Computed properties of RbK3Na2Li2Te4 (Fmm2)

This crystal was modelled from K2NaLiTe2 (P-4m2) by replacing 25% of the K by Rb in an ordered pattern.

How was it computed?
Structure relaxed by HSE06 in the program VASP. Also run on that structure: SCAN (VASP) and TASK (VASP). Relaxed separately: the machine-learned potential PET-OMat-S.

Computing times, on virtual CPUs of a shared Intel Xeon server
Method | k-points | One run
HSE06 (VASP) | 2×2×2 | 4 min on 4 CPUs
r2SCAN (VASP) | 4×4×4 | 6.7 min on 2 CPUs
SCAN (VASP) | 4×4×4 | 7.8 min on 2 CPUs
TASK (VASP) | 4×4×4 | 26 min on 2 CPUs
DD-r2SCANH (VASP) | 2×2×2 | 2.5 min on 8 CPUs
PET-OMat-S | n/a | under 1 s on 1 CPU
One run is the wall time to compute the 12-atom cell from scratch, at fixed geometry with those k-points, plus any analysis of its bands, orbitals and charges, which differs between methods. One run of DD-r2SCANH (VASP) leaves out the run for its permittivity. Semilocal runs correct the energies, forces and stresses of HSE06 (VASP) for a coarse k-mesh, and a single run's time leaves them out.

Spin-orbit coupling is left out of the properties listed below, though the crystal holds Te. TASK is a meta-GGA for band gaps, whose exchange depends strongly on the kinetic energy density, with LDA correlation. The HSE06 k-mesh is coarse, which can put its gap about 0.05 eV off.

Where are the atoms?
The crystal is orthorhombic (Fmm2). Its primitive cell in POSCAR format:
RbK3Na2Li2Te4
1.0
-4.9947 4.9913 0
-4.9947 -4.9913 0
4.9947 0 8.0589
Li Na Rb K Te
2 2 1 3 4
Direct
0.9986 0.4986 0.9999
0.5014 0.0014 0.9999
0.0025 0.9971 0.9996
0.4971 0.5025 0.9996
0.4233 0.9233 0.3467
0.9182 0.4182 0.3363
0.0799 0.0799 0.6598
0.5799 0.5799 0.6598
0.6481 0.1481 0.7962
0.1416 0.6416 0.7831
0.8547 0.8547 0.2094
0.3547 0.3547 0.2094

What does the calculation predict?
Property | Method and value
Band gap (eV) | HSE06 gives 2.98, SCAN gives 2.74, TASK gives 4.85
Formation energy (eV/atom) | HSE06 gives −1.138, PET-OMat-S gives −1.028
Volume per atom (Å³) | HSE06 gives 33.48, PET-OMat-S gives 34.03
Bulk modulus (GPa) | PET-OMat-S gives 17
Harmonic-mean electron mass (m_e) | HSE06 gives 0.242, SCAN gives 0.252

In HSE06 the gap is direct in this ordered cell; the valence edge is mainly Te p; the conduction edge is mainly Te s.

What is known of its stability?
At 0 K, PET-OMat-S finds no imaginary vibration in a supercell of 48 atoms.